Relaxed structures: HfSn2S4Se2

In HfSn2S4Se2, every Hf atom was replaced by Ge or Zr. Each began in the structure of HfSn2S4Se2, and the atoms and the lattice relaxed within its symmetry.

HfSn2S4Se2 (C2/m), relaxed in HSE06+D3 (VASP):
{"group": "C2/m", "cell": {"a": 19.157, "b": 3.685, "c": 6.203, "beta": 91.42}, "sites": [["Hf", "2b", 0, 0.5, 0], ["S", "4i", 0.1103, 0.5, 0.7745], ["S", "4i", 0.2253, 0.5, 0.2336], ["Se", "4i", 0.0556, 0, 0.2617], ["Sn", "4i", 0.1673, 0, 0.0056]]}

HfSn2S4Se2 (C2/m), relaxed in rev-vdW-DF2 (VASP):
{"group": "C2/m", "cell": {"a": 19.285, "b": 3.715, "c": 6.015, "beta": 91.54}, "sites": [["Hf", "2b", 0, 0.5, 0], ["S", "4i", 0.1093, 0.5, 0.7634], ["S", "4i", 0.2256, 0.5, 0.2476], ["Se", "4i", 0.0547, 0, 0.2741], ["Sn", "4i", 0.167, 0, 0.0065]]}

GeSn2S4Se2 (C2/m), relaxed in rev-vdW-DF2 (VASP):
{"group": "C2/m", "cell": {"a": 19.052, "b": 3.67, "c": 5.964, "beta": 91.26}, "sites": [["Ge", "2b", 0, 0.5, 0], ["S", "4i", 0.1053, 0.5, 0.7602], ["S", "4i", 0.2248, 0.5, 0.2508], ["Se", "4i", 0.0521, 0, 0.2609], ["Sn", "4i", 0.1664, 0, 0.0005]]}

GeSn2S4Se2 (C2/m), relaxed in r2SCAN+D3(BJ) (VASP):
{"group": "C2/m", "cell": {"a": 18.892, "b": 3.638, "c": 6.054, "beta": 91.34}, "sites": [["Ge", "2b", 0, 0.5, 0], ["S", "4i", 0.1052, 0.5, 0.7691], ["S", "4i", 0.2254, 0.5, 0.2442], ["Se", "4i", 0.0519, 0, 0.2536], ["Sn", "4i", 0.1663, 0, 0.0024]]}

ZrSn2S4Se2 (C2/m), relaxed in HSE06+D3 (VASP):
{"group": "C2/m", "cell": {"a": 19.239, "b": 3.694, "c": 6.188, "beta": 91.43}, "sites": [["S", "4i", 0.1115, 0.5, 0.7726], ["S", "4i", 0.225, 0.5, 0.2335], ["Se", "4i", 0.0565, 0, 0.264], ["Sn", "4i", 0.1676, 0, 0.0044], ["Zr", "2b", 0, 0.5, 0]]}

ZrSn2S4Se2 (C2/m), relaxed in rev-vdW-DF2 (VASP):
{"group": "C2/m", "cell": {"a": 19.356, "b": 3.725, "c": 5.996, "beta": 91.66}, "sites": [["S", "4i", 0.1103, 0.5, 0.761], ["S", "4i", 0.2253, 0.5, 0.2477], ["Se", "4i", 0.0555, 0, 0.2771], ["Sn", "4i", 0.1673, 0, 0.0052], ["Zr", "2b", 0, 0.5, 0]]}

ZrSn2S4Se2 (C2/m), relaxed in r2SCAN+D3(BJ) (VASP):
{"group": "C2/m", "cell": {"a": 19.286, "b": 3.708, "c": 6.056, "beta": 91.39}, "sites": [["S", "4i", 0.1115, 0.5, 0.7665], ["S", "4i", 0.225, 0.5, 0.241], ["Se", "4i", 0.0565, 0, 0.2702], ["Sn", "4i", 0.1677, 0, 0.0045], ["Zr", "2b", 0, 0.5, 0]]}

GeSn2S4Se2 (C2/m), held on the lattice of HfSn2S4Se2, relaxed in HSE06+D3 (VASP):
{"group": "C2/m", "cell": {"a": 19.157, "b": 3.685, "c": 6.206, "beta": 91.34}, "sites": [["Ge", "2b", 0, 0.5, 0], ["S", "4i", 0.1049, 0.5, 0.7823], ["S", "4i", 0.2258, 0.5, 0.2332], ["Se", "4i", 0.0514, 0, 0.2444], ["Sn", "4i", 0.1661, 0, 0.005]]}

GeSn2S4Se2 (C2/m), held on the lattice of HfSn2S4Se2, relaxed in rev-vdW-DF2 (VASP):
{"group": "C2/m", "cell": {"a": 19.286, "b": 3.715, "c": 6.015, "beta": 91.54}, "sites": [["Ge", "2b", 0, 0.5, 0], ["S", "4i", 0.105, 0.5, 0.7652], ["S", "4i", 0.2253, 0.5, 0.2466], ["Se", "4i", 0.0522, 0, 0.258], ["Sn", "4i", 0.1663, 0, 0.0017]]}

GeSn2S4Se2 (C2/m), held on the lattice of HfSn2S4Se2, relaxed in r2SCAN+D3(BJ) (VASP):
{"group": "C2/m", "cell": {"a": 19.199, "b": 3.696, "c": 6.074, "beta": 91.37}, "sites": [["Ge", "2b", 0, 0.5, 0], ["S", "4i", 0.1052, 0.5, 0.7731], ["S", "4i", 0.2254, 0.5, 0.2402], ["Se", "4i", 0.0519, 0, 0.251], ["Sn", "4i", 0.1663, 0, 0.0028]]}
